Relaxed structures: Be12Mo

One point defect at a time was put into Be12Mo: Be vacancy (14-fold site); Mo-on-Be antisite (12-fold site); Mo vacancy. The perfect cell has 52 atoms. Its lattice was held, and the atoms relaxed.

Be12Mo (I4/mmm), relaxed in r2SCAN:
{"group": "I4/mmm", "cell": {"a": 7.208, "c": 4.199}, "sites": [["Be", "8f", 0.25, 0.25, 0.25], ["Be", "8i", 0, 0.3504, 0], ["Be", "8j", 0, 0.2105, 0.5], ["Mo", "2a", 0, 0, 0]]}

Be12Mo (I4/mmm), relaxed in PBEsol:
{"group": "I4/mmm", "cell": {"a": 7.181, "c": 4.185}, "sites": [["Be", "8f", 0.25, 0.25, 0.25], ["Be", "8i", 0, 0.3503, 0], ["Be", "8j", 0, 0.2107, 0.5], ["Mo", "2a", 0, 0, 0]]}

A neutral Be vacancy (14-fold site) in Be12Mo (I4/mmm), 52-atom cell, relaxed in r2SCAN:
{"group": "Fmm2", "cell": {"a": 8.397, "b": 14.416, "c": 14.416}, "sites": [["Be", "4a", 0, 0, 0.3181], ["Be", "4a", 0, 0, 0.6756], ["Be", "4a", 0, 0, 0.8258], ["Be", "8b", 0.25, 0.25, 0.0752], ["Be", "8b", 0.25, 0.25, 0.425], ["Be", "8c", 0, 0.1465, 0.7501], ["Be", "8c", 0, 0.1495, 0.2507], ["Be", "8c", 0, 0.1743, 0.0003], ["Be", "8c", 0, 0.175, 0.5], ["Be", "8c", 0, 0.2491, 0.1438], ["Be", "8c", 0, 0.2498, 0.3571], ["Be", "8d", 0.2485, 0, 0.606], ["Be", "8d", 0.25, 0, 0.3925], ["Be", "16e", 0.1246, 0.1239, 0.3738], ["Be", "16e", 0.1253, 0.1237, 0.1261], ["Be", "16e", 0.1253, 0.1254, 0.8755], ["Be", "16e", 0.1257, 0.1251, 0.6251], ["Be", "16e", 0.2446, 0.0746, 0.7505], ["Be", "16e", 0.2498, 0.1036, 0.0004], ["Mo", "4a", 0, 0, 0.4994], ["Mo", "4a", 0, 0, 0.9995], ["Mo", "8b", 0.25, 0.25, 0.2498]]}

A neutral Be vacancy (14-fold site) in Be12Mo (I4/mmm), 52-atom cell, relaxed in PBEsol:
{"group": "Fmm2", "cell": {"a": 8.37, "b": 14.361, "c": 14.361}, "sites": [["Be", "4a", 0, 0, 0.3174], ["Be", "4a", 0, 0, 0.6755], ["Be", "4a", 0, 0, 0.8258], ["Be", "8b", 0.25, 0.25, 0.0752], ["Be", "8b", 0.25, 0.25, 0.425], ["Be", "8c", 0, 0.1464, 0.7501], ["Be", "8c", 0, 0.1494, 0.2508], ["Be", "8c", 0, 0.1743, 0.0003], ["Be", "8c", 0, 0.175, 0.5], ["Be", "8c", 0, 0.2491, 0.1438], ["Be", "8c", 0, 0.2498, 0.3571], ["Be", "8d", 0.2484, 0, 0.606], ["Be", "8d", 0.25, 0, 0.3925], ["Be", "16e", 0.1245, 0.1239, 0.3739], ["Be", "16e", 0.1252, 0.1236, 0.1262], ["Be", "16e", 0.1253, 0.1254, 0.8754], ["Be", "16e", 0.1257, 0.1251, 0.6251], ["Be", "16e", 0.2449, 0.0746, 0.7505], ["Be", "16e", 0.2498, 0.1037, 0.0004], ["Mo", "4a", 0, 0, 0.4993], ["Mo", "4a", 0, 0, 0.9996], ["Mo", "8b", 0.25, 0.25, 0.2498]]}

A neutral Mo-on-Be antisite (12-fold site) in Be12Mo (I4/mmm), 52-atom cell, relaxed in r2SCAN:
{"group": "Fmm2", "cell": {"a": 8.397, "b": 14.416, "c": 14.416}, "sites": [["Be", "4a", 0, 0, 0.0956], ["Be", "4a", 0, 0, 0.3952], ["Be", "4a", 0, 0, 0.6063], ["Be", "8b", 0.25, 0.25, 0.145], ["Be", "8b", 0.25, 0.25, 0.3536], ["Be", "8c", 0, 0.0741, 0.2508], ["Be", "8c", 0, 0.0754, 0.752], ["Be", "8c", 0, 0.1081, 0.4999], ["Be", "8c", 0, 0.1223, 0.0027], ["Be", "8c", 0, 0.2443, 0.4257], ["Be", "8c", 0, 0.2483, 0.575], ["Be", "8d", 0.2388, 0, 0.3225], ["Be", "8d", 0.2457, 0, 0.1746], ["Be", "16e", 0.1241, 0.1352, 0.8722], ["Be", "16e", 0.1243, 0.1265, 0.3744], ["Be", "16e", 0.1246, 0.1262, 0.126], ["Be", "16e", 0.1246, 0.1252, 0.6267], ["Be", "16e", 0.2436, 0.1757, 0.5003], ["Be", "16e", 0.2479, 0.1456, 0.2492], ["Mo", "4a", 0, 0, 0.9048], ["Mo", "8c", 0, 0.2487, 0.2489], ["Mo", "8d", 0.2483, 0, 0.5005]]}

A neutral Mo-on-Be antisite (12-fold site) in Be12Mo (I4/mmm), 52-atom cell, relaxed in PBEsol:
{"group": "Fmm2", "cell": {"a": 8.37, "b": 14.361, "c": 14.361}, "sites": [["Be", "4a", 0, 0, 0.0953], ["Be", "4a", 0, 0, 0.3952], ["Be", "4a", 0, 0, 0.6064], ["Be", "8b", 0.25, 0.25, 0.1449], ["Be", "8b", 0.25, 0.25, 0.3536], ["Be", "8c", 0, 0.0742, 0.2509], ["Be", "8c", 0, 0.0755, 0.7518], ["Be", "8c", 0, 0.1081, 0.4999], ["Be", "8c", 0, 0.1222, 0.0027], ["Be", "8c", 0, 0.2443, 0.4257], ["Be", "8c", 0, 0.2483, 0.5751], ["Be", "8d", 0.2382, 0, 0.3227], ["Be", "8d", 0.2455, 0, 0.1745], ["Be", "16e", 0.1243, 0.1265, 0.3745], ["Be", "16e", 0.1243, 0.1352, 0.8723], ["Be", "16e", 0.1246, 0.1261, 0.126], ["Be", "16e", 0.1247, 0.1251, 0.6267], ["Be", "16e", 0.2433, 0.1756, 0.5004], ["Be", "16e", 0.2478, 0.1454, 0.2492], ["Mo", "4a", 0, 0, 0.9042], ["Mo", "8c", 0, 0.2488, 0.2489], ["Mo", "8d", 0.2483, 0, 0.5005]]}

A neutral Mo vacancy in Be12Mo (I4/mmm), 52-atom cell, relaxed in r2SCAN:
{"group": "I4/mmm", "cell": {"a": 10.194, "c": 8.397}, "sites": [["Be", "8h", 0.1738, 0.1738, 0], ["Be", "8h", 0.174, 0.174, 0.5], ["Be", "16k", 0.1748, 0.3252, 0.25], ["Be", "16l", 0.1056, 0.3943, 0], ["Be", "16m", 0.107, 0.107, 0.2512], ["Be", "16n", 0, 0.249, 0.3744], ["Be", "16n", 0, 0.2557, 0.1268], ["Mo", "2b", 0, 0, 0.5], ["Mo", "4d", 0, 0.5, 0.25]]}

A neutral Mo vacancy in Be12Mo (I4/mmm), 52-atom cell, relaxed in PBEsol:
{"group": "I4/mmm", "cell": {"a": 10.155, "c": 8.37}, "sites": [["Be", "8h", 0.1735, 0.1735, 0], ["Be", "8h", 0.174, 0.174, 0.5], ["Be", "16k", 0.1748, 0.3252, 0.25], ["Be", "16l", 0.1057, 0.3942, 0.5], ["Be", "16m", 0.107, 0.107, 0.2511], ["Be", "16n", 0, 0.2489, 0.3745], ["Be", "16n", 0, 0.2559, 0.127], ["Mo", "2b", 0, 0, 0.5], ["Mo", "4d", 0, 0.5, 0.25]]}
